Relaxed structures: HfZrPt2S8

In HfZrPt2S8, a fraction x of the Zr atoms was replaced by Ti. Every composition used one cell of 24 atoms with 2 of these sites, and the atoms and the lattice relaxed.

HfZrPt2S8 (P2/m), relaxed in HSE06+D3 (VASP):
{"group": "P2/m", "cell": {"a": 8.229, "b": 3.587, "c": 8.494, "beta": 90.06}, "sites": [["Hf", "1e", 0.5, 0.5, 0], ["Pt", "2m", 0.2497, 0, 0.2497], ["S", "2m", 0.2169, 0, 0.5327], ["S", "2m", 0.286, 0, 0.9678], ["S", "2n", 0.0612, 0.5, 0.2058], ["S", "2n", 0.4385, 0.5, 0.2913], ["Zr", "1f", 0, 0.5, 0.5]]}

HfZrPt2S8 (P2/m), relaxed in rev-vdW-DF2 (Quantum ESPRESSO):
{"group": "P2/m", "cell": {"a": 8.057, "b": 3.619, "c": 8.403, "beta": 91.38}, "sites": [["Hf", "1e", 0.5, 0.5, 0], ["Pt", "2m", 0.2486, 0, 0.2507], ["S", "2m", 0.2223, 0, 0.5409], ["S", "2m", 0.2799, 0, 0.9611], ["S", "2n", 0.0528, 0.5, 0.2012], ["S", "2n", 0.4452, 0.5, 0.2966], ["Zr", "1f", 0, 0.5, 0.5]]}

HfZrPt2S8 (P2/m), relaxed in r2SCAN+D3(BJ) (VASP):
{"group": "P2/m", "cell": {"a": 8.124, "b": 3.604, "c": 8.415, "beta": 91.45}, "sites": [["Hf", "1e", 0.5, 0.5, 0], ["Pt", "2m", 0.2495, 0, 0.25], ["S", "2m", 0.2205, 0, 0.5373], ["S", "2m", 0.2831, 0, 0.9636], ["S", "2n", 0.0565, 0.5, 0.2028], ["S", "2n", 0.4431, 0.5, 0.2939], ["Zr", "1f", 0, 0.5, 0.5]]}

Hf2ZrTiPt4S16 (C2/m), unstable to distortion according to a learned potential, relaxed in rev-vdW-DF2 (Quantum ESPRESSO):
{"group": "C2/m", "cell": {"a": 16.06, "b": 7.18, "c": 11.429, "beta": 133.07}, "sites": [["Hf", "2a", 0, 0, 0], ["Hf", "2b", 0, 0.5, 0], ["Pt", "8j", 0.2482, 0.2501, 0.748], ["S", "4i", 0.1675, 0.5, 0.7855], ["S", "4i", 0.1756, 0, 0.8004], ["S", "4i", 0.1757, 0, 0.2985], ["S", "4i", 0.1761, 0.5, 0.2988], ["S", "8j", 0.0871, 0.2606, 0.4589], ["S", "8j", 0.091, 0.2497, 0.9602], ["Ti", "2d", 0, 0.5, 0.5], ["Zr", "2c", 0, 0, 0.5]]}

Hf2ZrTiPt4S16 (C2/m), unstable to distortion according to a learned potential, relaxed in r2SCAN+D3(BJ) (VASP):
{"group": "C2/m", "cell": {"a": 16.173, "b": 7.147, "c": 11.484, "beta": 133.25}, "sites": [["Hf", "2a", 0, 0, 0], ["Hf", "2b", 0, 0.5, 0], ["Pt", "8j", 0.2485, 0.2503, 0.7484], ["S", "4i", 0.1683, 0.5, 0.7841], ["S", "4i", 0.1755, 0, 0.2957], ["S", "4i", 0.1761, 0.5, 0.296], ["S", "4i", 0.1762, 0, 0.7985], ["S", "8j", 0.0879, 0.2606, 0.4622], ["S", "8j", 0.0909, 0.2497, 0.963], ["Ti", "2d", 0, 0.5, 0.5], ["Zr", "2c", 0, 0, 0.5]]}

HfTiPt2S8 (P2/m), relaxed in HSE06+D3 (VASP):
{"group": "P2/m", "cell": {"a": 8.169, "b": 3.523, "c": 8.407, "beta": 90.01}, "sites": [["Hf", "1e", 0.5, 0.5, 0], ["Pt", "2m", 0.2485, 0, 0.7466], ["S", "2m", 0.203, 0, 0.4659], ["S", "2m", 0.2825, 0, 0.0327], ["S", "2n", 0.0552, 0.5, 0.7814], ["S", "2n", 0.4411, 0.5, 0.7047], ["Ti", "1f", 0, 0.5, 0.5]]}

HfTiPt2S8 (P2/m), relaxed in r2SCAN+D3(BJ) (VASP):
{"group": "P2/m", "cell": {"a": 8.064, "b": 3.542, "c": 8.33, "beta": 91.49}, "sites": [["Hf", "1e", 0.5, 0.5, 0], ["Pt", "2m", 0.2488, 0, 0.2534], ["S", "2m", 0.207, 0, 0.5382], ["S", "2m", 0.2796, 0, 0.9631], ["S", "2n", 0.0512, 0.5, 0.2152], ["S", "2n", 0.4462, 0.5, 0.2977], ["Ti", "1f", 0, 0.5, 0.5]]}
